Relaxed structures: Pd4P

Films of Pd4P with (110) faces were cut to different thicknesses. Each has the bulk's composition, and bare surfaces. The in-plane lattice was held at the bulk's, and all atoms relaxed.

Pd4P (I41/a), relaxed in PBEsol:
{"group": "I4_1/a", "origin": 2, "cell": {"a": 5.099, "c": 11.114}, "sites": [["P", "4b", 0, 0.25, 0.625], ["Pd", "16f", 0.1572, 0.4966, 0.7965]]}

Pd4P (I41/a), relaxed in r2SCAN+rVV10:
{"group": "I4_1/a", "origin": 2, "cell": {"a": 5.117, "c": 11.167}, "sites": [["P", "4b", 0, 0.25, 0.625], ["Pd", "16f", 0.1587, 0.4968, 0.7967]]}

The (110) surface of Pd4P (I41/a), 3.6 Å film, relaxed in r2SCAN:
10
Lattice="6.6771 0.0037 0 -2.7176 6.099 0 0 0 15.496" pbc="T T F"
Pd 2.228 2.124 6.477
Pd 5.205 1.221 6.685
P 3.257 0.057 6.939
Pd 0.22 3.925 7.197
Pd -1.741 5.853 7.346
Pd 4.342 3.299 8.15
Pd 2.38 5.227 8.299
P 2.061 2.997 8.557
Pd 0.113 1.833 8.811
Pd 3.09 0.929 9.019

The (110) surface of Pd4P (I41/a), 3.6 Å film, relaxed in PBEsol:
10
Lattice="6.6242 0 0 -2.6994 6.0492 0 0 0 15.496" pbc="T T F"
Pd 2.212 2.113 6.497
Pd 5.183 1.228 6.681
P 3.243 0.056 6.921
Pd 0.207 3.886 7.223
Pd -1.728 5.806 7.353
Pd 4.303 3.268 8.143
Pd 2.368 5.188 8.273
P 2.031 2.968 8.575
Pd 0.091 1.796 8.815
Pd 3.062 0.912 8.999

The (110) surface of Pd4P (I41/a), 3.6 Å film, relaxed in r2SCAN+rVV10:
10
Lattice="6.6533 -0.0036 0 -2.7146 6.0743 0 0 0 15.496" pbc="T T F"
Pd 2.23 2.129 6.489
Pd 5.196 1.224 6.677
P 3.251 0.053 6.92
Pd 0.211 3.9 7.206
Pd -1.743 5.829 7.333
Pd 4.325 3.279 8.163
Pd 2.371 5.207 8.29
P 2.045 2.981 8.575
Pd 0.1 1.809 8.819
Pd 3.066 0.905 9.007

The (110) surface of Pd4P (I41/a), 5.4 Å film, relaxed in r2SCAN:
15
Lattice="6.6771 0.0037 0 -2.7176 6.099 0 0 0 17.2987" pbc="T T F"
Pd 5.227 1.268 6.64
Pd 2.352 2.137 6.605
P 3.326 0.052 6.921
Pd 0.274 3.905 7.129
Pd -1.735 5.843 7.21
Pd 4.414 3.284 8.243
Pd 2.405 5.304 8.349
P 1.941 3.076 8.649
Pd 0.095 1.745 8.949
Pd 2.759 0.734 9.056
Pd -2.084 5.306 10.088
Pd 0.505 4.262 10.17
P 5.267 3.044 10.377
Pd 4.932 0.812 10.658
Pd 2.967 3.085 10.694

The (110) surface of Pd4P (I41/a), 5.4 Å film, relaxed in PBEsol:
15
Lattice="6.6242 0 0 -2.6994 6.0492 0 0 0 17.2987" pbc="T T F"
Pd 2.309 2.106 6.608
Pd 5.212 1.265 6.651
P 3.31 0.05 6.921
Pd 0.254 3.864 7.156
Pd -1.728 5.789 7.236
Pd 4.36 3.243 8.24
Pd 2.385 5.265 8.345
P 1.936 3.041 8.649
Pd 0.088 1.726 8.954
Pd 2.74 0.746 9.059
Pd 0.5 4.243 10.142
Pd -2.066 5.269 10.063
P 5.227 3.006 10.378
Pd 4.893 0.775 10.647
Pd 2.942 3.082 10.691

The (110) surface of Pd4P (I41/a), 5.4 Å film, relaxed in r2SCAN+rVV10:
15
Lattice="6.6533 -0.0036 0 -2.7146 6.0743 0 0 0 17.2987" pbc="T T F"
Pd 5.224 1.27 6.642
Pd 2.34 2.132 6.602
P 3.32 0.05 6.91
Pd 0.259 3.881 7.139
Pd -1.739 5.819 7.213
Pd 4.391 3.26 8.251
Pd 2.394 5.282 8.341
P 1.934 3.058 8.649
Pd 2.751 0.732 9.048
Pd 0.091 1.732 8.958
Pd -2.084 5.288 10.085
Pd 0.5 4.253 10.16
P 5.246 3.019 10.388
Pd 4.908 0.783 10.657
Pd 2.946 3.065 10.697

The (110) surface of Pd4P (I41/a), 7.2 Å film, relaxed in r2SCAN:
20
Lattice="6.6771 0.0037 0 -2.7176 6.099 0 0 0 19.1014" pbc="T T F"
Pd 5.202 1.295 6.58
Pd 2.278 2.163 6.608
P 3.3 0.081 6.879
Pd 0.227 3.944 7.204
Pd -1.772 5.828 7.174
Pd 4.357 3.227 8.298
Pd 2.394 5.332 8.299
P 1.978 3.106 8.672
Pd 0.071 1.774 8.879
Pd 2.759 0.73 9.026
Pd -2.139 5.371 10.075
Pd 0.55 4.327 10.222
P 5.32 2.999 10.429
Pd 4.904 0.772 10.802
Pd 2.941 2.877 10.804
Pd 2.393 0.273 11.928
Pd 0.394 2.157 11.898
P -2.679 6.019 12.222
Pd -1.657 3.937 12.493
Pd 2.096 4.81 12.522

The (110) surface of Pd4P (I41/a), 7.2 Å film, relaxed in PBEsol:
20
Lattice="6.6242 0 0 -2.6994 6.0492 0 0 0 19.1014" pbc="T T F"
Pd 5.187 1.296 6.599
Pd 2.227 2.136 6.628
P 3.283 0.088 6.891
Pd 0.205 3.913 7.246
Pd -1.769 5.777 7.206
Pd 4.309 3.193 8.291
Pd 2.372 5.299 8.306
P 1.964 3.078 8.687
Pd 0.063 1.748 8.894
Pd 2.735 0.736 9.036
Pd -2.123 5.313 10.066
Pd 0.55 4.301 10.208
P 5.273 2.971 10.415
Pd 4.865 0.75 10.796
Pd 2.928 2.857 10.811
Pd 2.382 0.272 11.896
Pd 0.407 2.136 11.855
P 3.953 5.961 12.21
Pd -1.614 3.913 12.474
Pd 2.05 4.754 12.503

The (110) surface of Pd4P (I41/a), 7.2 Å film, relaxed in r2SCAN+rVV10:
20
Lattice="6.6533 -0.0036 0 -2.7146 6.0743 0 0 0 19.1014" pbc="T T F"
Pd 5.202 1.295 6.584
Pd 2.261 2.156 6.61
P 3.296 0.083 6.876
Pd 0.214 3.925 7.219
Pd -1.776 5.803 7.181
Pd 4.337 3.207 8.297
Pd 2.383 5.315 8.302
P 1.969 3.09 8.675
Pd 0.068 1.757 8.89
Pd 2.75 0.728 9.026
Pd -2.138 5.345 10.076
Pd 0.544 4.316 10.212
P 5.296 2.979 10.426
Pd 4.883 0.754 10.8
Pd 2.928 2.862 10.804
Pd 2.388 0.269 11.92
Pd 0.398 2.148 11.883
P 3.97 5.986 12.225
Pd -1.649 3.916 12.491
Pd 2.063 4.774 12.517
